Relaxed structures: Co2B

In Co2B, one B atom in 8 was replaced by N or F. All runs used one cell of 24 atoms, in which the atoms and the lattice relaxed.

N substituting for B in Co2B (I4/mcm), 1 in 8, spin-polarized, relaxed in r2SCAN:
{"group": "I422", "cell": {"a": 6.933, "c": 8.618}, "sites": [["B", "2b", 0, 0, 0.5], ["B", "4c", 0, 0.5, 0], ["B", "4d", 0, 0.5, 0.25], ["B", "4e", 0, 0, 0.2776], ["Co", "16k", 0.0775, 0.2451, 0.8738], ["Co", "16k", 0.0818, 0.254, 0.3767], ["N", "2a", 0, 0, 0]]}

N substituting for B in Co2B (I4/mcm), 1 in 8, spin-polarized, relaxed in PBEsol:
{"group": "I422", "cell": {"a": 6.9, "c": 8.482}, "sites": [["B", "2b", 0, 0, 0.5], ["B", "4c", 0, 0.5, 0], ["B", "4d", 0, 0.5, 0.25], ["B", "4e", 0, 0, 0.2747], ["Co", "16k", 0.0788, 0.2445, 0.8744], ["Co", "16k", 0.0836, 0.2539, 0.3763], ["N", "2a", 0, 0, 0]]}

N substituting for B in Co2B (I4/mcm), 1 in 8, spin-polarized, relaxed in r2SCAN+rVV10:
{"group": "I422", "cell": {"a": 6.92, "c": 8.585}, "sites": [["B", "2b", 0, 0, 0.5], ["B", "4c", 0, 0.5, 0], ["B", "4d", 0, 0.5, 0.25], ["B", "4e", 0, 0, 0.277], ["Co", "16k", 0.0779, 0.2451, 0.8738], ["Co", "16k", 0.0823, 0.2539, 0.3767], ["N", "2a", 0, 0, 0]]}

F substituting for B in Co2B (I4/mcm), 1 in 8, spin-polarized, relaxed in r2SCAN:
{"group": "I422", "cell": {"a": 7.098, "c": 8.47}, "sites": [["B", "2b", 0, 0, 0.5], ["B", "4c", 0, 0.5, 0], ["B", "4d", 0, 0.5, 0.25], ["B", "4e", 0, 0, 0.2823], ["Co", "16k", 0.0826, 0.2586, 0.8701], ["Co", "16k", 0.0873, 0.2515, 0.377], ["F", "2a", 0, 0, 0]]}

F substituting for B in Co2B (I4/mcm), 1 in 8, spin-polarized, relaxed in PBEsol:
{"group": "I422", "cell": {"a": 6.972, "c": 8.546}, "sites": [["B", "2b", 0, 0, 0.5], ["B", "4c", 0, 0.5, 0], ["B", "4d", 0, 0.5, 0.25], ["B", "4e", 0, 0, 0.2747], ["Co", "16k", 0.0804, 0.2597, 0.8674], ["Co", "16k", 0.0863, 0.2512, 0.378], ["F", "2a", 0, 0, 0]]}

F substituting for B in Co2B (I4/mcm), 1 in 8, spin-polarized, relaxed in r2SCAN+rVV10:
{"group": "I422", "cell": {"a": 7.081, "c": 8.445}, "sites": [["B", "2b", 0, 0, 0.5], ["B", "4c", 0, 0.5, 0], ["B", "4d", 0, 0.5, 0.25], ["B", "4e", 0, 0, 0.2815], ["Co", "16k", 0.0829, 0.2581, 0.8701], ["Co", "16k", 0.0874, 0.2516, 0.377], ["F", "2a", 0, 0, 0]]}

F substituting for B in Co2B (I4/mcm), 1 in 8, spin-polarized, relaxed in HSE06 (doubtful: the cells may be in different spin or electronic states, so their differences needn't come from the stated change):
{"group": "I422", "cell": {"a": 7.228, "c": 8.573}, "sites": [["B", "2b", 0, 0, 0.5], ["B", "4c", 0, 0.5, 0], ["B", "4d", 0, 0.5, 0.25], ["B", "4e", 0, 0, 0.2938], ["Co", "16k", 0.0829, 0.2554, 0.8703], ["Co", "16k", 0.0876, 0.2527, 0.3785], ["F", "2a", 0, 0, 0]]}
